Relaxed structures: In4Se3S

One point defect at a time was put into In4Se3S: S vacancy; Se vacancy (site 2 of 3); Li interstitial. The perfect cell has 32 atoms. Its lattice was held, and the atoms relaxed.

In4Se3S (P3m1), relaxed in PBE+D3(BJ) (Quantum ESPRESSO):
{"group": "P3m1", "cell": {"a": 3.995, "c": 16.436}, "sites": [["In", "1b", "1/3", "2/3", 0.413], ["In", "1b", "1/3", "2/3", 0.5824], ["In", "1c", "2/3", "1/3", 0.09], ["In", "1c", "2/3", "1/3", 0.9202], ["S", "1a", 0, 0, 0.1578], ["Se", "1a", 0, 0, 0.8408], ["Se", "1c", "2/3", "1/3", 0.3338], ["Se", "1c", "2/3", "1/3", 0.6619]]}

A neutral S vacancy in In4Se3S (P3m1), 32-atom cell, relaxed in PBE+D3(BJ) (Quantum ESPRESSO):
{"group": "P3m1", "cell": {"a": 7.99, "c": 16.436}, "sites": [["In", "1a", 0, 0, 0.4243], ["In", "1a", 0, 0, 0.5959], ["In", "1c", "2/3", "1/3", 0.0748], ["In", "1c", "2/3", "1/3", 0.9057], ["In", "3d", 0.1715, 0.3431, 0.0757], ["In", "3d", 0.1828, 0.3656, 0.9017], ["In", "3d", 0.5001, 0.0002, 0.4198], ["In", "3d", 0.5002, 0.0004, 0.5895], ["S", "3d", 0.3307, 0.1653, 0.8422], ["Se", "1b", "1/3", "2/3", 0.1632], ["Se", "1c", "2/3", "1/3", 0.3399], ["Se", "1c", "2/3", "1/3", 0.6687], ["Se", "3d", 0.1652, 0.3303, 0.3417], ["Se", "3d", 0.1697, 0.3393, 0.6715], ["Se", "3d", 0.3316, 0.1658, 0.153]]}

A neutral Se vacancy (site 2 of 3) in In4Se3S (P3m1), 32-atom cell, relaxed in PBE+D3(BJ) (Quantum ESPRESSO):
{"group": "P3m1", "cell": {"a": 7.99, "c": 16.436}, "sites": [["In", "1a", 0, 0, 0.0804], ["In", "1a", 0, 0, 0.9103], ["In", "1b", "1/3", "2/3", 0.4211], ["In", "1b", "1/3", "2/3", 0.5903], ["In", "3d", 0.0016, 0.5008, 0.0772], ["In", "3d", 0.0017, 0.5009, 0.9067], ["In", "3d", 0.2956, 0.1478, 0.5924], ["In", "3d", 0.3254, 0.1627, 0.4199], ["S", "1c", "2/3", "1/3", 0.841], ["S", "3d", 0.1648, 0.3296, 0.8389], ["Se", "1a", 0, 0, 0.3339], ["Se", "1c", "2/3", "1/3", 0.1557], ["Se", "3d", 0.1676, 0.3352, 0.1581], ["Se", "3d", 0.5006, 0.0012, 0.3423], ["Se", "3d", 0.5022, 0.0043, 0.6651]]}

A neutral Li interstitial in In4Se3S (P3m1), 32-atom cell, relaxed in PBE+D3(BJ) (Quantum ESPRESSO):
{"group": "P3m1", "cell": {"a": 7.99, "c": 16.436}, "sites": [["In", "1a", 0, 0, 0.4311], ["In", "1a", 0, 0, 0.5987], ["In", "1c", "2/3", "1/3", 0.0771], ["In", "1c", "2/3", "1/3", 0.9055], ["In", "3d", 0.1676, 0.3351, 0.9066], ["In", "3d", 0.1703, 0.3406, 0.076], ["In", "3d", 0.5009, 0.0018, 0.5877], ["In", "3d", 0.5038, 0.0076, 0.4181], ["Li", "1a", 0, 0, 0.2462], ["S", "1b", "1/3", "2/3", 0.8388], ["S", "3d", 0.331, 0.1655, 0.8398], ["Se", "1b", "1/3", "2/3", 0.1613], ["Se", "1c", "2/3", "1/3", 0.3339], ["Se", "1c", "2/3", "1/3", 0.6679], ["Se", "3d", 0.1639, 0.3277, 0.3415], ["Se", "3d", 0.1704, 0.3408, 0.6692], ["Se", "3d", 0.3276, 0.1638, 0.1572]]}
